Relaxed structures: CoPdNi

The outermost plane of Pd on both faces of a (11-20) film of CoPdNi was replaced by Fe, In or Pt. The film has 18 atoms in its cell. They relaxed, at the in-plane lattice that an earlier step gave it.

A (11-20) film of CoPdNi, about 8 Å thick, spin-polarized, relaxed in PBEsol:
18
Lattice="6.2022 0 0 0 4.4881 0 0 0 19.4738" pbc="T T F"
Pd 6.164 2.252 6.358
Ni 2.178 0.726 6.756
Co 4.057 3.74 6.81
Pd 0.01 0.007 7.691
Co 4.085 1.511 7.825
Ni 2.118 2.968 7.827
Ni 2.148 0.743 9.123
Pd 6.197 2.246 9.054
Co 4.055 3.76 9.129
Co 4.055 1.516 10.345
Pd 6.197 0.002 10.419
Ni 2.148 2.987 10.35
Ni 2.118 0.724 11.646
Co 4.085 3.755 11.649
Pd 0.01 2.251 11.783
Co 4.057 1.496 12.664
Ni 2.178 2.97 12.718
Pd 6.164 0.008 13.116

A (11-20) film of CoPdNi, about 8 Å thick, with Fe for the outermost Pd, spin-polarized, relaxed in PBEsol:
18
Lattice="6.2022 0 0 0 4.4881 0 0 0 19.758" pbc="T T F"
Fe 6.126 2.255 6.731
Ni 2.184 0.756 6.905
Co 4.038 3.708 6.956
Pd 0.012 0.006 7.762
Co 4.115 1.521 7.948
Ni 2.096 2.974 7.967
Pd 0.006 2.251 9.215
Ni 2.154 0.726 9.271
Co 4.077 3.755 9.263
Pd 0.006 0.007 10.543
Co 4.077 1.511 10.495
Ni 2.154 2.97 10.487
Ni 2.096 0.73 11.791
Co 4.115 3.765 11.81
Pd 0.012 2.25 11.996
Co 4.038 1.464 12.802
Ni 2.184 3 12.853
Fe 6.126 0.011 13.027

A (11-20) film of CoPdNi, about 8 Å thick, with In for the outermost Pd, spin-polarized, relaxed in PBEsol:
18
Lattice="6.2022 0 0 0 4.4881 0 0 0 19.758" pbc="T T F"
In 0.056 2.269 6.321
Ni 2.203 0.717 6.867
Co 4.017 3.713 6.952
Pd 0.004 0.027 7.756
Co 4.051 1.493 7.999
Ni 2.12 2.961 8.003
Pd 6.18 2.269 9.208
Ni 2.126 0.733 9.263
Co 4.051 3.771 9.282
Pd 6.18 0.025 10.55
Co 4.051 1.527 10.476
Ni 2.126 2.977 10.495
Ni 2.12 0.717 11.755
Co 4.051 3.737 11.759
Pd 0.004 2.271 12.002
Co 4.017 1.469 12.806
Ni 2.203 2.961 12.891
In 0.056 0.025 13.437

A (11-20) film of CoPdNi, about 8 Å thick, with Pt for the outermost Pd, spin-polarized, relaxed in PBEsol:
18
Lattice="6.2022 0 0 0 4.4881 0 0 0 19.758" pbc="T T F"
Pt 6.161 2.253 6.551
Ni 2.167 0.749 6.875
Co 4.06 3.726 6.925
Pd 0.009 0.006 7.831
Co 4.092 1.507 7.943
Ni 2.114 2.975 7.949
Pd 6.199 2.243 9.217
Ni 2.157 0.74 9.26
Co 4.051 3.754 9.264
Co 4.051 1.51 10.494
Ni 2.157 2.984 10.498
Pd 6.199 4.487 10.541
Ni 2.114 0.731 11.809
Co 4.092 3.751 11.815
Pd 0.009 2.25 11.927
Co 4.06 1.482 12.833
Ni 2.167 2.993 12.883
Pt 6.161 0.009 13.207
